Relaxed structures: Mn2PdAu3

One point defect at a time was put into Mn2PdAu3: Mn vacancy; Au-on-Pd antisite; Au vacancy (next to 4 Au, 6 Mn and 2 Pd). The perfect cell has 36 atoms. Its lattice was held, and the atoms relaxed.

Mn2PdAu3 (Cmmm), spin-polarized, relaxed in r2SCAN:
{"group": "Cmmm", "cell": {"a": 4.041, "b": 12.332, "c": 3.928}, "sites": [["Au", "2c", 0, 0.5, 0.5], ["Au", "4j", 0, 0.1685, 0.5], ["Mn", "4i", 0, 0.3381, 0], ["Pd", "2a", 0, 0, 0]]}

A neutral Mn vacancy in Mn2PdAu3 (Cmmm), 36-atom cell, spin-polarized, relaxed in r2SCAN:
{"group": "Amm2", "cell": {"a": 7.857, "b": 12.123, "c": 12.332}, "sites": [["Au", "4c", 0.2421, 0, 0.1634], ["Au", "4c", 0.2491, 0, 0.4971], ["Au", "4c", 0.254, 0, 0.8365], ["Au", "8f", 0.2458, 0.1641, 0.9988], ["Au", "8f", 0.2504, 0.1663, 0.6667], ["Au", "8f", 0.251, 0.1675, 0.3356], ["Mn", "2a", 0, 0, 0.3274], ["Mn", "2b", 0.5, 0, 0.0066], ["Mn", "2b", 0.5, 0, 0.3237], ["Mn", "4d", 0, 0.163, 0.8313], ["Mn", "4d", 0, 0.1667, 0.5052], ["Mn", "4e", 0.5, 0.1663, 0.8285], ["Mn", "4e", 0.5, 0.1687, 0.5047], ["Pd", "2a", 0, 0, 0.669], ["Pd", "2b", 0.5, 0, 0.6634], ["Pd", "4d", 0, 0.1696, 0.1694], ["Pd", "4e", 0.5, 0.1657, 0.1661]]}

A neutral Mn vacancy in Mn2PdAu3 (Cmmm), 36-atom cell, spin-polarized, relaxed in PBEsol:
{"group": "Amm2", "cell": {"a": 7.844, "b": 11.867, "c": 12.024}, "sites": [["Au", "4c", 0.2442, 0, 0.1647], ["Au", "4c", 0.2493, 0, 0.4976], ["Au", "4c", 0.2512, 0, 0.8359], ["Au", "8f", 0.2461, 0.1643, 0.999], ["Au", "8f", 0.2508, 0.1664, 0.6665], ["Au", "8f", 0.2512, 0.1674, 0.3351], ["Mn", "2a", 0, 0, 0.3308], ["Mn", "2b", 0.5, 0, 0.0021], ["Mn", "2b", 0.5, 0, 0.3292], ["Mn", "4d", 0, 0.1652, 0.8329], ["Mn", "4d", 0, 0.167, 0.5013], ["Mn", "4e", 0.5, 0.1658, 0.8328], ["Mn", "4e", 0.5, 0.1686, 0.501], ["Pd", "2a", 0, 0, 0.6683], ["Pd", "2b", 0.5, 0, 0.6643], ["Pd", "4d", 0, 0.169, 0.1689], ["Pd", "4e", 0.5, 0.1657, 0.1661]]}

A neutral Au-on-Pd antisite in Mn2PdAu3 (Cmmm), 36-atom cell, spin-polarized, relaxed in r2SCAN:
{"group": "Cmmm", "cell": {"a": 12.123, "b": 12.332, "c": 7.857}, "sites": [["Au", "2a", 0, 0, 0], ["Au", "4l", 0, 0.5, 0.2502], ["Au", "8n", 0, 0.1699, 0.253], ["Au", "8o", 0.168, 0, 0.2518], ["Au", "16r", 0.1666, 0.3317, 0.2498], ["Mn", "4i", 0, 0.3383, 0], ["Mn", "4j", 0, 0.3382, 0.5], ["Mn", "8p", 0.1683, 0.1639, 0], ["Mn", "8q", 0.1672, 0.1625, 0.5], ["Pd", "2d", 0, 0, 0.5], ["Pd", "4g", 0.1664, 0.5, 0], ["Pd", "4h", 0.1661, 0.5, 0.5]]}

A neutral Au-on-Pd antisite in Mn2PdAu3 (Cmmm), 36-atom cell, spin-polarized, relaxed in PBEsol:
{"group": "Cmmm", "cell": {"a": 11.867, "b": 12.024, "c": 7.844}, "sites": [["Au", "2b", 0, 0.5, 0], ["Au", "4k", 0, 0, 0.2497], ["Au", "8n", 0, 0.3305, 0.2525], ["Au", "8o", 0.1678, 0.5, 0.252], ["Au", "16r", 0.1666, 0.168, 0.25], ["Mn", "4i", 0, 0.1657, 0], ["Mn", "4j", 0, 0.1656, 0.5], ["Mn", "8p", 0.1683, 0.332, 0], ["Mn", "8q", 0.1672, 0.3336, 0.5], ["Pd", "2c", 0, 0.5, 0.5], ["Pd", "4g", 0.1669, 0, 0], ["Pd", "4h", 0.1659, 0, 0.5]]}

A neutral Au vacancy (next to 4 Au, 6 Mn and 2 Pd) in Mn2PdAu3 (Cmmm), 36-atom cell, spin-polarized, relaxed in r2SCAN:
{"group": "Amm2", "cell": {"a": 7.857, "b": 12.123, "c": 12.332}, "sites": [["Au", "2a", 0, 0, 0.1691], ["Au", "2a", 0, 0, 0.4966], ["Au", "2a", 0, 0, 0.8355], ["Au", "2b", 0.5, 0, 0.1662], ["Au", "2b", 0.5, 0, 0.4988], ["Au", "4d", 0, 0.1659, 0.6666], ["Au", "4d", 0, 0.1669, 0.9981], ["Au", "4d", 0, 0.168, 0.3353], ["Au", "4e", 0.5, 0.1586, 0.9932], ["Au", "4e", 0.5, 0.1632, 0.6692], ["Au", "4e", 0.5, 0.1691, 0.3357], ["Mn", "4c", 0.2483, 0, 0.0067], ["Mn", "4c", 0.2524, 0, 0.329], ["Mn", "8f", 0.2521, 0.1683, 0.5049], ["Mn", "8f", 0.2554, 0.1616, 0.8278], ["Pd", "4c", 0.2513, 0, 0.6676], ["Pd", "8f", 0.2512, 0.168, 0.1664]]}

A neutral Au vacancy (next to 4 Au, 6 Mn and 2 Pd) in Mn2PdAu3 (Cmmm), 36-atom cell, spin-polarized, relaxed in PBEsol:
{"group": "Amm2", "cell": {"a": 7.844, "b": 11.867, "c": 12.024}, "sites": [["Au", "2a", 0, 0, 0.1679], ["Au", "2a", 0, 0, 0.4975], ["Au", "2a", 0, 0, 0.8351], ["Au", "2b", 0.5, 0, 0.1663], ["Au", "2b", 0.5, 0, 0.4998], ["Au", "4d", 0, 0.1662, 0.6666], ["Au", "4d", 0, 0.1667, 0.9983], ["Au", "4d", 0, 0.1675, 0.3348], ["Au", "4e", 0.5, 0.1586, 0.993], ["Au", "4e", 0.5, 0.1631, 0.6705], ["Au", "4e", 0.5, 0.1685, 0.3356], ["Mn", "4c", 0.2501, 0, 0.0008], ["Mn", "4c", 0.252, 0, 0.3327], ["Mn", "8f", 0.2524, 0.168, 0.5016], ["Mn", "8f", 0.2545, 0.1624, 0.8316], ["Pd", "4c", 0.2517, 0, 0.6688], ["Pd", "8f", 0.2517, 0.1677, 0.1659]]}
